Relaxed structures: Si2AsP

Biaxial strain was applied to a sheet of Si2AsP in its plane. Positive strain is tensile. Only the atoms relaxed in the strained cells.

A sheet of Si2AsP, +1% biaxial strain in its plane, relaxed in PBE (GPAW):
12
Lattice="-10.7639 -0.0033 0 0.6195 -3.5957 0 0 0 17.7512" pbc="T T F"
As -2.22 -2.234 6.513
As -9.298 -3.453 7.156
P -5.714 -0.984 7.365
Si -3.495 -0.602 7.724
Si -0.232 -1.891 7.832
Si -5.781 -2.847 8.747
Si -8.074 -3.242 9.26
Si -3.426 -0.59 10.071
Si -0.252 -1.895 10.182
P -8.81 -1.518 10.627
As -4.48 -2.623 10.804
P -1.492 -0.257 11.241

A sheet of Si2AsP, +2% biaxial strain in its plane, relaxed in PBE (GPAW):
12
Lattice="-10.8705 -0.0033 0 0.6256 -3.6313 0 0 0 17.7512" pbc="T T F"
As -2.251 -2.257 6.533
As -9.411 -3.491 7.155
P -5.76 -0.992 7.384
Si -3.535 -0.609 7.732
Si -0.237 -1.91 7.827
Si -5.836 -2.875 8.757
Si -8.156 -3.275 9.252
Si -3.455 -0.595 10.075
Si -0.251 -1.913 10.173
P -8.908 -1.535 10.61
As -4.502 -2.645 10.805
P -1.498 -0.258 11.22

A sheet of Si2AsP, +4% biaxial strain in its plane, relaxed in PBE (GPAW):
12
Lattice="-11.0836 -0.0033 0 0.6379 -3.7025 0 0 0 17.7512" pbc="T T F"
As -2.314 -2.305 6.572
As -9.636 -3.566 7.155
P -5.854 -1.009 7.418
Si -3.614 -0.623 7.748
Si -0.25 -1.949 7.817
Si -5.945 -2.931 8.775
Si -8.321 -3.34 9.237
Si -3.511 -0.605 10.084
Si -0.248 -1.949 10.156
P -9.103 -1.568 10.577
As -4.547 -2.69 10.805
P -1.511 -0.26 11.179
